Relaxed structures: Cu3AsS4

In Cu3AsS4, one As atom in 8 was replaced by Li or Zn. All runs used one cell of 64 atoms, in which the atoms and the lattice relaxed.

Cu3AsS4 (P-43m), relaxed in HSE12s:
{"group": "P-43m", "cell": {"a": 5.296}, "sites": [["As", "1a", 0, 0, 0], ["Cu", "3c", 0, 0.5, 0.5], ["S", "4e", 0.2404, 0.2404, 0.2404]]}

Li substituting for As in Cu3AsS4 (P-43m), 1 in 8, relaxed in r2SCAN:
{"group": "P-43m", "cell": {"a": 10.518}, "sites": [["As", "1b", 0.5, 0.5, 0.5], ["As", "3c", 0, 0.5, 0.5], ["As", "3d", 0, 0, 0.5], ["Cu", "12i", 0.0018, 0.2479, 0.7521], ["Cu", "12i", 0.2502, 0.2502, 0.5003], ["Li", "1a", 0, 0, 0], ["S", "4e", 0.1316, 0.1316, 0.8684], ["S", "4e", 0.3731, 0.3731, 0.3731], ["S", "12i", 0.1237, 0.3736, 0.6264], ["S", "12i", 0.1265, 0.1265, 0.3727]]}

Li substituting for As in Cu3AsS4 (P-43m), 1 in 8, relaxed in PBEsol:
{"group": "P-43m", "cell": {"a": 10.447}, "sites": [["As", "1b", 0.5, 0.5, 0.5], ["As", "3c", 0, 0.5, 0.5], ["As", "3d", 0, 0, 0.5], ["Cu", "12i", 0.0016, 0.2483, 0.7517], ["Cu", "12i", 0.2501, 0.2501, 0.5005], ["Li", "1a", 0, 0, 0], ["S", "4e", 0.1314, 0.1314, 0.8686], ["S", "4e", 0.3708, 0.3708, 0.3708], ["S", "12i", 0.126, 0.3717, 0.6283], ["S", "12i", 0.1283, 0.1283, 0.3711]]}

Li substituting for As in Cu3AsS4 (P-43m), 1 in 8, relaxed in r2SCAN+SOC:
{"group": "P-43m", "cell": {"a": 10.518}, "sites": [["As", "1b", 0.5, 0.5, 0.5], ["As", "3c", 0, 0.5, 0.5], ["As", "3d", 0, 0, 0.5], ["Cu", "12i", 0.0018, 0.2479, 0.7521], ["Cu", "12i", 0.2502, 0.2502, 0.5003], ["Li", "1a", 0, 0, 0], ["S", "4e", 0.1314, 0.1314, 0.8686], ["S", "4e", 0.373, 0.373, 0.373], ["S", "12i", 0.1238, 0.3736, 0.6264], ["S", "12i", 0.1265, 0.1265, 0.3728]]}

Li substituting for As in Cu3AsS4 (P-43m), 1 in 8, relaxed in HSE06:
{"group": "P-43m", "cell": {"a": 10.564}, "sites": [["As", "1b", 0.5, 0.5, 0.5], ["As", "3c", 0, 0.5, 0.5], ["As", "3d", 0, 0, 0.5], ["Cu", "12i", 0.0036, 0.2483, 0.7517], ["Cu", "12i", 0.2497, 0.2497, 0.5002], ["Li", "1a", 0, 0, 0], ["S", "4e", 0.1311, 0.1311, 0.8689], ["S", "4e", 0.3778, 0.3778, 0.3778], ["S", "12i", 0.1205, 0.3776, 0.6224], ["S", "12i", 0.122, 0.122, 0.3764]]}

Li substituting for As in Cu3AsS4 (P-43m), 1 in 8, relaxed in HSE12s:
{"group": "P-43m", "cell": {"a": 10.59}, "sites": [["As", "1b", 0.5, 0.5, 0.5], ["As", "3c", 0, 0.5, 0.5], ["As", "3d", 0, 0, 0.5], ["Cu", "12i", 0.0046, 0.2484, 0.7516], ["Cu", "12i", 0.2494, 0.2494, 0.5001], ["Li", "1a", 0, 0, 0], ["S", "4e", 0.1306, 0.1306, 0.8694], ["S", "4e", 0.3794, 0.3794, 0.3794], ["S", "12i", 0.1193, 0.3792, 0.6208], ["S", "12i", 0.1202, 0.1202, 0.3778]]}

Zn substituting for As in Cu3AsS4 (P-43m), 1 in 8, relaxed in r2SCAN:
{"group": "P-43m", "cell": {"a": 10.511}, "sites": [["As", "1b", 0.5, 0.5, 0.5], ["As", "3c", 0, 0.5, 0.5], ["As", "3d", 0, 0, 0.5], ["Cu", "12i", 0.0013, 0.2481, 0.7519], ["Cu", "12i", 0.25, 0.25, 0.5003], ["S", "4e", 0.1277, 0.1277, 0.8723], ["S", "4e", 0.373, 0.373, 0.373], ["S", "12i", 0.1244, 0.3735, 0.6265], ["S", "12i", 0.1264, 0.1264, 0.373], ["Zn", "1a", 0, 0, 0]]}

Zn substituting for As in Cu3AsS4 (P-43m), 1 in 8, relaxed in PBEsol:
{"group": "P-43m", "cell": {"a": 10.443}, "sites": [["As", "1b", 0.5, 0.5, 0.5], ["As", "3c", 0, 0.5, 0.5], ["As", "3d", 0, 0, 0.5], ["Cu", "12i", 0.0013, 0.2485, 0.7515], ["Cu", "12i", 0.2499, 0.2499, 0.5003], ["S", "4e", 0.1277, 0.1277, 0.8723], ["S", "4e", 0.3707, 0.3707, 0.3707], ["S", "12i", 0.1267, 0.3716, 0.6284], ["S", "12i", 0.1282, 0.1282, 0.3711], ["Zn", "1a", 0, 0, 0]]}

Zn substituting for As in Cu3AsS4 (P-43m), 1 in 8, relaxed in r2SCAN+SOC:
{"group": "P-43m", "cell": {"a": 10.512}, "sites": [["As", "1b", 0.5, 0.5, 0.5], ["As", "3c", 0, 0.5, 0.5], ["As", "3d", 0, 0, 0.5], ["Cu", "12i", 0.0013, 0.2481, 0.7519], ["Cu", "12i", 0.25, 0.25, 0.5003], ["S", "4e", 0.1276, 0.1276, 0.8724], ["S", "4e", 0.3729, 0.3729, 0.3729], ["S", "12i", 0.1245, 0.3735, 0.6265], ["S", "12i", 0.1264, 0.1264, 0.373], ["Zn", "1a", 0, 0, 0]]}

Zn substituting for As in Cu3AsS4 (P-43m), 1 in 8, relaxed in HSE06:
{"group": "P-43m", "cell": {"a": 10.559}, "sites": [["As", "1b", 0.5, 0.5, 0.5], ["As", "3c", 0, 0.5, 0.5], ["As", "3d", 0, 0, 0.5], ["Cu", "12i", 0.0027, 0.2483, 0.7517], ["Cu", "12i", 0.2498, 0.2498, 0.5003], ["S", "4e", 0.1279, 0.1279, 0.8721], ["S", "4e", 0.3778, 0.3778, 0.3778], ["S", "12i", 0.1206, 0.3776, 0.6223], ["S", "12i", 0.1221, 0.1221, 0.3769], ["Zn", "1a", 0, 0, 0]]}

Zn substituting for As in Cu3AsS4 (P-43m), 1 in 8, relaxed in HSE12s:
{"group": "P-43m", "cell": {"a": 10.587}, "sites": [["As", "1b", 0.5, 0.5, 0.5], ["As", "3c", 0, 0.5, 0.5], ["As", "3d", 0, 0, 0.5], ["Cu", "12i", 0.0036, 0.2483, 0.7517], ["Cu", "12i", 0.2496, 0.2496, 0.5003], ["S", "4e", 0.1276, 0.1276, 0.8724], ["S", "4e", 0.3793, 0.3793, 0.3793], ["S", "12i", 0.1193, 0.3793, 0.6207], ["S", "12i", 0.1203, 0.1203, 0.3784], ["Zn", "1a", 0, 0, 0]]}
